CuHg2GaS4 (I-42m)

CuHg2GaS4 was derived from CuHg2GaSe4 (I-4) by rearranging the Cu and Hg atoms into a pattern of space group I-42m, then replacing Se by S.

We optimised the atoms and lattice with plane-wave r2SCAN in VASP, keeping the symmetry. We then ran the hybrid HSE06 (VASP) on the result. For comparison we relaxed it with PBEsol (GPAW).

Computing times, on virtual CPUs of a shared Intel Xeon server
Method | k-points | One run
r2SCAN (VASP) | 7×7×7 | not given
r2SCAN (GPAW) | 7×7×7 | 4.6 min on 6 CPUs
PBEsol (GPAW) | 7×7×7 | 4.4 min on 4 CPUs
r2SCAN+D4 (VASP) | 7×7×7 | not given
HSE06 (VASP) | 4×4×4 | not given
N12-SX (VASP) | 3×3×3 | not given
One run is the wall time to compute the 8-atom cell from scratch, at fixed geometry with those k-points, plus any analysis of its bands, orbitals and charges, which differs between methods. Semilocal runs correct the energies, forces and stresses of N12-SX (VASP) for a coarse k-mesh, and a single run's time leaves them out.

Spin-orbit coupling is left out of the properties listed below, though the crystal holds Hg. The formation energy's elemental references include the S8 molecule.

The crystal is tetragonal (I-42m). Its primitive cell in JSON:
{"lattice_angstrom": [[-2.7731, -2.7731, 5.7497], [2.7731, 2.7731, 5.7497], [-2.7731, 2.7731, -5.7497]], "species": ["Hg", "Hg", "Ga", "S", "S", "S", "S", "Cu"], "fractional": [[0.0, 0.0, 0.0], [0.5, 0.5, 0.0], [0.25, 0.75, 0.5], [0.6058, 0.6072, 0.5], [0.3928, 0.8928, 0.9986], [0.1072, 0.1058, 0.5], [0.8942, 0.3942, 0.0014], [0.75, 0.25, 0.5]]}

Ga has 4 S at 2.31 Å; Cu has 4 S at 2.32 Å; Hg has 4 S at 2.56 Å.

At 0 K, the machine-learned potential SevenNet-0 finds no imaginary vibration in a supercell of 64 atoms.

Property | r2SCAN | HSE06 | PBEsol
Band gap (eV) | 0.26 | 1.05 | 0.00
Formation energy (eV/atom) | −0.440 | n/a | −0.403
Volume per atom (Å³) | 22.11 | n/a | 21.86

The r2SCAN gap is so narrow that the bands may be crossed or inverted. GAM in the program VASP disagrees on the formation energy, giving −0.216 eV/atom.